Relaxed structures: GdCuGe

Films of GdCuGe with (11-20) faces were cut to different thicknesses. Each has the bulk's composition, and bare surfaces. The in-plane lattice was held at the bulk's, and all atoms relaxed.

The (11-20) surface of GdCuGe (P63/mmc), 4.2 Å film, spin-polarized, relaxed in PBEsol:
12
Lattice="7.4698 0 0 0 7.2558 0 0 0 15.0946" pbc="T T F"
Cu 5.602 1.071 6.514
Ge 1.867 1.344 6.457
Ge 5.602 5.912 6.457
Cu 1.867 6.185 6.514
Gd 0 3.628 6.765
Gd 3.735 3.628 6.765
Gd 0 0 8.329
Gd 3.735 0 8.329
Ge 5.602 2.284 8.637
Cu 1.867 2.557 8.58
Cu 5.602 4.699 8.58
Ge 1.867 4.972 8.637

The (11-20) surface of GdCuGe (P63/mmc), 4.2 Å film, spin-polarized, relaxed in r2SCAN:
12
Lattice="7.6826 0 0 0 7.2774 0 0 0 15.0946" pbc="T T F"
Cu 5.762 1.05 6.496
Ge 1.921 1.376 6.471
Ge 5.762 5.902 6.471
Cu 1.921 6.228 6.496
Gd 0 3.639 6.798
Gd 3.841 3.639 6.798
Gd 0 0 8.297
Gd 3.841 0 8.297
Ge 5.762 2.263 8.623
Cu 1.921 2.589 8.599
Cu 5.762 4.688 8.599
Ge 1.921 5.014 8.623

The (11-20) surface of GdCuGe (P63/mmc), 6.3 Å film, spin-polarized, relaxed in PBEsol:
18
Lattice="7.4698 0 0 0 7.2558 0 0 0 17.1891" pbc="T T F"
Ge 1.867 1.32 6.391
Ge 5.602 5.936 6.391
Cu 5.602 1.041 6.633
Gd 0 3.628 6.593
Gd 3.735 3.628 6.593
Cu 1.867 6.215 6.633
Gd 0 0 8.595
Gd 3.735 0 8.595
Cu 1.867 2.357 8.595
Ge 5.602 2.475 8.595
Ge 1.867 4.78 8.595
Cu 5.602 4.899 8.595
Cu 5.602 1.041 10.556
Gd 0 3.628 10.596
Gd 3.735 3.628 10.596
Cu 1.867 6.215 10.556
Ge 1.867 1.32 10.798
Ge 5.602 5.936 10.798

The (11-20) surface of GdCuGe (P63/mmc), 6.3 Å film, spin-polarized, relaxed in r2SCAN:
18
Lattice="7.6826 0 0 0 7.2774 0 0 0 17.1891" pbc="T T F"
Ge 1.921 1.344 6.4
Ge 5.762 5.933 6.4
Cu 5.762 1.024 6.624
Gd 0 3.639 6.603
Gd 3.841 3.639 6.603
Cu 1.921 6.253 6.624
Gd 0 0 8.595
Gd 3.841 0 8.595
Cu 1.921 2.374 8.595
Ge 5.762 2.466 8.595
Ge 1.921 4.811 8.595
Cu 5.762 4.903 8.595
Cu 5.762 1.024 10.565
Gd 0 3.639 10.586
Gd 3.841 3.639 10.586
Cu 1.921 6.253 10.565
Ge 1.921 1.344 10.789
Ge 5.762 5.933 10.789

The (11-20) surface of GdCuGe (P63/mmc), 8.4 Å film, spin-polarized, relaxed in PBEsol:
24
Lattice="7.4698 0 0 0 7.2558 0 0 0 19.2837" pbc="T T F"
Ge 1.867 1.358 6.441
Ge 5.602 5.897 6.441
Cu 5.602 1.009 6.614
Gd 0 3.628 6.641
Gd 3.735 3.628 6.641
Cu 1.867 6.247 6.614
Gd 0 0 8.528
Gd 3.735 0 8.528
Ge 5.602 2.438 8.569
Ge 1.867 4.817 8.569
Cu 1.867 2.405 8.657
Cu 5.602 4.851 8.657
Cu 5.602 1.223 10.627
Cu 1.867 6.033 10.627
Ge 1.867 1.19 10.715
Ge 5.602 6.066 10.715
Gd 0 3.628 10.755
Gd 3.735 3.628 10.755
Gd 0 0 12.643
Gd 3.735 0 12.643
Cu 1.867 2.619 12.67
Cu 5.602 4.637 12.67
Ge 5.602 2.269 12.843
Ge 1.867 4.986 12.843

The (11-20) surface of GdCuGe (P63/mmc), 8.4 Å film, spin-polarized, relaxed in r2SCAN:
24
Lattice="7.6826 0 0 0 7.2774 0 0 0 19.2837" pbc="T T F"
Ge 1.921 1.39 6.451
Ge 5.762 5.888 6.451
Cu 5.762 0.98 6.608
Cu 1.921 6.298 6.608
Gd 0 3.639 6.651
Gd 3.841 3.639 6.651
Gd 0 0 8.525
Gd 3.841 0 8.525
Ge 5.762 2.44 8.551
Ge 1.921 4.838 8.551
Cu 1.921 2.416 8.672
Cu 5.762 4.861 8.672
Cu 5.762 1.222 10.612
Cu 1.921 6.055 10.612
Ge 1.921 1.199 10.732
Ge 5.762 6.078 10.732
Gd 0 3.639 10.759
Gd 3.841 3.639 10.759
Gd 0 0 12.633
Gd 3.841 0 12.633
Cu 1.921 2.659 12.676
Cu 5.762 4.618 12.676
Ge 5.762 2.249 12.833
Ge 1.921 5.029 12.833
